Relaxed structures: TaWO4

Sheets with different numbers of (100) layers were taken from layered TaWO4, stacked as in the bulk. Indices refer to the conventional cell of the ordered crystal (Cm). On the hexagonal axes of the simpler crystal in which Ta and W aren't told apart, (100) is of the type {0001}. Each sheet stands free in vacuum, and its atoms and in-plane lattice relaxed.

TaWO4 (Cm), relaxed in rVV10:
{"group": "Cm", "cell": {"a": 9.934, "b": 2.931, "c": 5.092, "beta": 99.99}, "sites": [["O", "2a", 0.1219, 0, 0.3785], ["O", "2a", 0.1225, 0.5, 0.8715], ["O", "2a", 0.3757, 0, 0.7877], ["O", "2a", 0.3758, 0.5, 0.2956], ["Ta", "2a", 0.4989, 0.5, 0.9965], ["W", "2a", 0.499, 0, 0.5015]]}

A sheet of TaWO4 (Cm), 1 layer, relaxed in r2SCAN+D3(BJ):
6
Lattice="5.0129 0 0 0 2.8845 0 0 0 15.4138" pbc="T T F"
O 3.322 0 6.52
O 0.853 1.442 6.516
Ta 0.018 0 7.708
W 2.494 1.442 7.708
O 3.322 0 8.896
O 0.853 1.442 8.901

A sheet of TaWO4 (Cm), 1 layer, relaxed in rVV10:
6
Lattice="5.0891 0 0 0 2.9288 0 0 0 15.4138" pbc="T T F"
O 3.374 0 6.503
O 0.865 1.464 6.499
Ta 0.016 0 7.708
W 2.532 1.464 7.708
O 3.374 0 8.913
O 0.865 1.464 8.917

A sheet of TaWO4 (Cm), 2 layers, relaxed in r2SCAN+D3(BJ):
12
Lattice="5.0127 0 0 0 2.8841 0 0 0 20.3066" pbc="T T F"
O 3.319 0 6.491
O 0.85 1.442 6.485
Ta 0.016 0 7.679
W 2.491 1.442 7.678
O 3.319 0 8.865
O 0.85 1.442 8.869
O 0.004 0 11.439
O 2.474 1.442 11.445
W 1.645 0 12.63
Ta 4.182 1.442 12.631
O 0.005 0 13.823
O 2.473 1.442 13.819

A sheet of TaWO4 (Cm), 2 layers, relaxed in rVV10:
12
Lattice="5.0907 0 0 0 2.9297 0 0 0 20.3066" pbc="T T F"
O 3.372 0 6.492
O 0.862 1.465 6.487
Ta 0.013 0 7.697
W 2.53 1.465 7.697
O 3.371 0 8.901
O 0.863 1.465 8.903
O 0.004 0 11.404
O 2.515 1.465 11.409
W 1.672 0 12.612
Ta 4.245 1.465 12.613
O 0.004 0 13.821
O 2.514 1.465 13.818
